Relaxed structures: Sc2In2AlN5

Films of Sc2In2AlN5 with (010) faces were cut to different thicknesses. Each has the bulk's composition, and bare surfaces. Indices refer to the conventional cell of the ordered crystal (Imm2). The in-plane lattice was held at the bulk's, and all atoms relaxed.

The (010) surface of Sc2In2AlN5 (Imm2), 4.5 Å film, relaxed in PBEsol (VASP):
20
Lattice="15.7542 0 0 0 3.1496 0 0 0 15.2674" pbc="T T F"
In 1.549 1.575 6.326
N 3.2 0 6.404
N 15.685 0 6.41
N 12.531 0 6.473
In 4.847 1.575 6.505
Sc 14.104 1.575 6.469
N 9.331 0 6.646
N 6.531 0 6.666
Sc 10.929 1.575 6.656
Al 7.943 1.575 6.852
Al 0.066 0 8.416
Sc 3.052 0 8.612
N 1.453 1.575 8.622
N 14.408 1.575 8.602
Sc 6.227 0 8.798
In 12.724 0 8.762
N 4.654 1.575 8.794
In 9.426 0 8.941
N 7.808 1.575 8.857
N 11.077 1.575 8.864

The (010) surface of Sc2In2AlN5 (Imm2), 6.8 Å film, relaxed in PBEsol (VASP):
30
Lattice="15.7542 0 0 0 3.1496 0 0 0 17.5348" pbc="T T F"
N 3.189 0 6.449
In 4.824 1.575 6.435
N 6.526 0 6.536
N 9.323 0 6.52
N 12.564 0 6.491
In 1.553 1.575 6.477
N 15.703 0 6.64
Sc 10.957 1.575 6.581
Sc 14.179 1.575 6.622
Al 7.889 1.575 6.709
Al 0.063 0 8.767
Sc 3.105 0 8.767
Sc 6.242 0 8.767
In 9.395 0 8.767
In 12.642 0 8.767
N 1.489 1.575 8.767
N 4.676 1.575 8.767
N 7.774 1.575 8.767
N 11.02 1.575 8.767
N 14.372 1.575 8.767
Al 7.889 1.575 10.826
N 15.703 0 10.895
Sc 14.179 1.575 10.913
N 6.526 0 10.999
N 9.323 0 11.015
N 12.564 0 11.043
Sc 10.957 1.575 10.953
N 3.189 0 11.085
In 1.553 1.575 11.058
In 4.824 1.575 11.1

The (010) surface of Sc2In2AlN5 (Imm2), 9.1 Å film, relaxed in PBEsol (VASP):
40
Lattice="15.7542 0 0 0 3.1496 0 0 0 19.8022" pbc="T T F"
In 1.554 1.575 6.428
N 3.202 0 6.454
N 12.559 0 6.465
In 4.856 1.575 6.463
N 6.531 0 6.583
N 9.322 0 6.551
N 15.703 0 6.565
Sc 10.93 1.575 6.592
Sc 14.152 1.575 6.558
Al 7.907 1.575 6.75
Al 0.019 0 8.648
Sc 3.115 0 8.725
In 12.641 0 8.735
N 1.457 1.575 8.72
N 14.387 1.575 8.708
Sc 6.309 0 8.824
In 9.397 0 8.832
N 4.687 1.575 8.777
N 7.791 1.575 8.806
N 11.024 1.575 8.776
N 3.147 0 11.026
N 12.564 0 11.025
N 15.668 0 10.996
In 1.52 1.575 10.97
Sc 14.186 1.575 10.979
N 6.51 0 11.094
N 9.334 0 11.082
In 4.763 1.575 11.067
Sc 10.992 1.575 11.077
Al 7.896 1.575 11.154
Al 0.03 0 13.053
Sc 3.053 0 13.21
Sc 6.275 0 13.244
N 7.826 1.575 13.237
N 14.408 1.575 13.219
In 12.733 0 13.339
N 1.445 1.575 13.251
N 4.682 1.575 13.337
N 11.079 1.575 13.348
In 9.431 0 13.374
